Relaxed structures: Hg2Zn4S3Se3

One point defect at a time was put into Hg2Zn4S3Se3: Zn vacancy (site 1 of 4); Hg vacancy (next to 4 S); S interstitial. The perfect cell has 24 atoms. Its lattice was held, and the atoms relaxed.

Hg2Zn4S3Se3 (P1), relaxed in LDA (CP2K):
24
Lattice="-0.004 3.9316 6.5124 0.004 3.9316 -6.5124 -10.3345 -1.9658 0.0064" pbc="T T T"
Se -7.789 1.967 -5.561
Hg -4.571 3.932 -3.365
Zn -7.961 1.966 -3.164
Zn -1.235 1.964 -3.182
Se -9.223 0.001 -2.551
Se -9.223 3.932 -2.551
S -5.813 1.966 -2.353
S -2.212 3.93 -2.386
Zn -2.388 -0.001 -0.076
Zn -5.62 1.967 -0.063
Zn -2.388 3.93 -0.076
Zn -5.62 5.899 -0.063
Hg -9.24 0.002 0.05
Hg -9.24 3.933 0.05
S -4.578 0.001 0.631
S -4.578 3.932 0.631
Se -1.365 1.965 0.893
Se -1.365 5.896 0.893
Se -7.793 1.967 0.952
Hg -4.575 3.932 3.147
Zn -7.965 1.966 3.348
Zn -1.239 1.964 3.33
S -2.216 3.93 4.126
S -5.817 1.966 4.159

A neutral Zn vacancy (site 1 of 4) in Hg2Zn4S3Se3 (P1), 24-atom cell, spin-polarized, relaxed in r2SCAN (our DFT code):
23
Lattice="-0.005 3.9912 6.6125 0.0049 3.9912 -6.6125 -10.4968 -1.9955 0.0079" pbc="T T T"
Se -7.946 2.003 -5.672
Hg -4.495 3.99 -3.362
Zn -1.246 2.036 -3.273
Zn -8.057 2.002 -3.206
Se -9.337 -0.005 -2.581
Se -9.342 3.998 -2.572
S -5.887 2.005 -2.39
S -2.174 3.991 -2.431
Zn -2.425 -0.003 -0.072
Zn -5.674 2.03 -0.062
Zn -5.671 5.953 -0.059
Hg -9.529 0.004 0.09
Hg -9.525 3.995 0.112
S -4.672 0 0.651
S -4.65 3.99 0.664
Se -7.942 1.995 0.94
Se -1.469 2.05 0.888
Se -1.474 5.922 0.88
Hg -4.616 3.991 3.157
Zn -1.253 1.955 3.346
Zn -8.047 1.992 3.4
S -5.884 1.985 4.228
S -2.215 3.992 4.189

A neutral Zn vacancy (site 1 of 4) in Hg2Zn4S3Se3 (P1), 24-atom cell, spin-polarized, relaxed in PBEsol (our DFT code) (doubtful):
23
Lattice="-0.0051 3.967 6.5615 0.0044 3.9669 -6.5614 -10.4224 -1.9826 0.0076" pbc="T T T"
Se -7.904 1.982 -5.627
Zn -1.261 2.039 -3.282
Hg -4.458 3.965 -3.328
Zn -7.999 1.994 -3.174
Se -9.282 -0.001 -2.563
Se -9.287 3.978 -2.558
S -5.836 1.997 -2.365
S -2.161 3.968 -2.387
Zn -2.382 -0.003 -0.062
Zn -5.62 2.029 -0.046
Zn -5.626 5.906 -0.038
Hg -9.462 -0.006 0.088
Hg -9.459 3.961 0.101
S -4.631 0 0.662
S -4.579 3.969 0.675
Se -1.479 2.094 0.845
Se -1.482 5.833 0.842
Se -7.889 1.98 0.931
Hg -4.581 3.965 3.156
Zn -1.266 1.935 3.285
Zn -7.989 1.987 3.377
S -5.835 1.972 4.203
S -2.197 3.97 4.152

A neutral Zn vacancy (site 1 of 4) in Hg2Zn4S3Se3 (P1), 24-atom cell, spin-polarized, relaxed in LDA (CP2K) (doubtful):
23
Lattice="-0.004 3.9316 6.5124 0.004 3.9316 -6.5124 -10.3345 -1.9658 0.0064" pbc="T T T"
Se -7.833 1.959 -5.586
Zn -1.264 2.023 -3.254
Hg -4.424 3.932 -3.304
Zn -7.935 1.974 -3.156
Se -9.213 -0.001 -2.549
Se -9.217 3.941 -2.548
S -5.79 1.976 -2.345
S -2.145 3.933 -2.339
Zn -2.355 -0.003 -0.055
Zn -5.563 2.012 -0.046
Zn -5.573 5.85 -0.037
Hg -9.373 -0.002 0.08
Hg -9.379 3.923 0.086
S -4.588 -0.001 0.656
S -4.505 3.933 0.655
Se -1.475 2.089 0.839
Se -1.482 5.765 0.838
Se -7.813 1.966 0.925
Hg -4.538 3.931 3.125
Zn -1.268 1.913 3.259
Zn -7.925 1.969 3.349
S -2.175 3.933 4.128
S -5.789 1.957 4.174

A neutral Hg vacancy (next to 4 S) in Hg2Zn4S3Se3 (P1), 24-atom cell, relaxed in r2SCAN (our DFT code):
23
Lattice="-0.005 3.9912 6.6125 0.0049 3.9912 -6.6125 -10.4968 -1.9955 0.0079" pbc="T T T"
Se -7.899 1.987 -5.655
Zn -8.001 2.004 -3.177
Zn -1.308 2.038 -3.191
Se -9.34 -0.002 -2.594
Se -9.357 3.998 -2.612
S -5.853 2.11 -2.421
S -2.236 3.989 -2.384
Zn -2.517 -0.003 -0.098
Zn -5.64 1.932 -0.131
Zn -2.44 3.989 -0.099
Zn -5.638 6.047 -0.132
Hg -9.423 3.995 0.028
Hg -9.405 -0.001 0.051
S -4.667 -0.001 0.686
S -4.665 3.989 0.666
Se -1.388 1.979 0.914
Se -1.393 6 0.92
Se -7.907 2.007 0.954
Hg -4.804 3.993 3.264
Zn -7.997 1.995 3.43
Zn -1.325 1.953 3.415
S -5.854 1.878 4.191
S -2.259 3.992 4.177

A neutral Hg vacancy (next to 4 S) in Hg2Zn4S3Se3 (P1), 24-atom cell, relaxed in PBEsol (our DFT code):
23
Lattice="-0.0051 3.967 6.5615 0.0044 3.9669 -6.5614 -10.4224 -1.9826 0.0076" pbc="T T T"
Se -7.845 1.98 -5.617
Zn -1.299 2.029 -3.163
Zn -7.935 1.993 -3.149
Se -9.271 -0.001 -2.58
Se -9.293 3.974 -2.593
S -5.792 2.114 -2.414
S -2.246 3.963 -2.369
Zn -2.506 -0.003 -0.098
Zn -5.596 1.918 -0.136
Zn -2.427 3.966 -0.093
Zn -5.596 6.014 -0.138
Hg -9.342 -0.001 0.045
Hg -9.348 3.973 0.028
S -4.641 -0.001 0.708
S -4.643 3.966 0.672
Se -7.854 1.992 0.939
Se -1.382 1.966 0.91
Se -1.379 5.966 0.91
Hg -4.77 3.968 3.252
Zn -1.319 1.938 3.397
Zn -7.931 1.984 3.404
S -5.792 1.849 4.145
S -2.254 3.968 4.139

A neutral Hg vacancy (next to 4 S) in Hg2Zn4S3Se3 (P1), 24-atom cell, relaxed in LDA (CP2K):
23
Lattice="-0.004 3.9316 6.5124 0.004 3.9316 -6.5124 -10.3345 -1.9658 0.0064" pbc="T T T"
Se -7.771 1.961 -5.573
Zn -7.858 1.976 -3.125
Zn -1.29 2.014 -3.138
Se -9.192 0.001 -2.563
Se -9.22 3.935 -2.578
S -5.725 2.118 -2.403
S -2.267 3.927 -2.365
Zn -2.492 -0.003 -0.091
Zn -5.546 1.899 -0.141
Zn -2.408 3.931 -0.1
Zn -5.546 5.962 -0.143
Hg -9.262 -0.003 0.044
Hg -9.267 3.936 0.026
S -4.607 -0.002 0.724
S -4.604 3.931 0.663
Se -7.779 1.973 0.934
Se -1.377 1.951 0.905
Se -1.373 5.91 0.907
Hg -4.72 3.933 3.225
Zn -1.316 1.916 3.371
Zn -7.857 1.963 3.38
S -5.727 1.812 4.107
S -2.234 3.933 4.117

A neutral S interstitial in Hg2Zn4S3Se3 (P1), 24-atom cell, relaxed in r2SCAN (our DFT code):
25
Lattice="-0.005 3.9912 6.6125 0.0049 3.9912 -6.6125 -10.4968 -1.9955 0.0079" pbc="T T T"
Hg -4.889 3.838 -3.706
Zn -8.149 2.02 -3.255
Zn -1.126 1.976 -3.253
Se -9.266 -0.048 -2.647
Se -9.388 4.03 -2.591
S -5.966 1.99 -2.427
S -3.013 4.979 -2.416
S -1.469 3.732 -1.839
Zn -5.678 5.855 -0.184
Zn -2.442 -0.034 -0.085
Zn -5.723 2.007 -0.114
Hg -9.284 -0.081 -0.035
Hg -9.436 4.005 0.048
Zn -2.303 3.767 0.316
S -4.697 -0.057 0.443
S -4.59 3.911 0.651
Se -7.933 1.982 0.878
Se -7.849 5.92 0.947
Se -1.203 1.756 1.04
Se -1.408 5.971 0.966
Hg -4.731 3.929 3.215
Zn -8.11 1.951 3.291
Zn -1.255 2.292 3.381
S -6.004 1.955 4.148
S -2.301 4.195 4.203

A neutral S interstitial in Hg2Zn4S3Se3 (P1), 24-atom cell, relaxed in PBEsol (our DFT code):
25
Lattice="-0.0051 3.967 6.5615 0.0044 3.9669 -6.5614 -10.4224 -1.9826 0.0076" pbc="T T T"
Hg -4.853 3.831 -3.674
Zn -8.096 2.016 -3.226
Zn -1.133 1.977 -3.227
Se -9.208 -0.039 -2.617
Se -9.327 4.017 -2.574
S -5.92 1.975 -2.422
S -3.025 4.956 -2.346
S -1.405 3.746 -1.831
Zn -5.627 5.806 -0.186
Zn -2.439 -0.053 -0.091
Zn -5.683 1.989 -0.121
Hg -9.219 -0.081 -0.021
Hg -9.367 3.988 0.044
Zn -2.271 3.724 0.31
S -4.676 -0.066 0.441
S -4.551 3.877 0.641
Se -7.884 1.976 0.865
Se -7.791 5.882 0.936
Se -1.196 1.715 1.036
Se -1.395 5.924 0.95
Hg -4.687 3.92 3.179
Zn -8.047 1.949 3.268
Zn -1.269 2.265 3.363
S -5.941 1.949 4.104
S -2.299 4.172 4.164

A neutral S interstitial in Hg2Zn4S3Se3 (P1), 24-atom cell, relaxed in LDA (CP2K):
25
Lattice="-0.004 3.9316 6.5124 0.004 3.9316 -6.5124 -10.3345 -1.9658 0.0064" pbc="T T T"
Hg -4.796 3.782 -3.643
Zn -8.031 2.001 -3.205
Zn -1.129 1.973 -3.194
Se -9.13 -0.042 -2.61
Se -9.254 3.982 -2.553
S -5.878 1.952 -2.398
S -2.993 4.919 -2.329
S -1.387 3.721 -1.8
Zn -5.576 5.753 -0.191
Zn -2.419 -0.06 -0.093
Zn -5.631 1.966 -0.119
Hg -9.142 -0.077 -0.033
Hg -9.294 3.964 0.048
Zn -2.246 3.676 0.317
S -4.636 -0.068 0.434
S -4.509 3.84 0.627
Se -7.817 1.963 0.853
Se -7.717 5.835 0.929
Se -1.179 1.683 1.032
Se -1.392 5.867 0.952
Hg -4.652 3.886 3.146
Zn -7.981 1.924 3.233
Zn -1.26 2.259 3.333
S -5.895 1.924 4.069
S -2.284 4.144 4.135
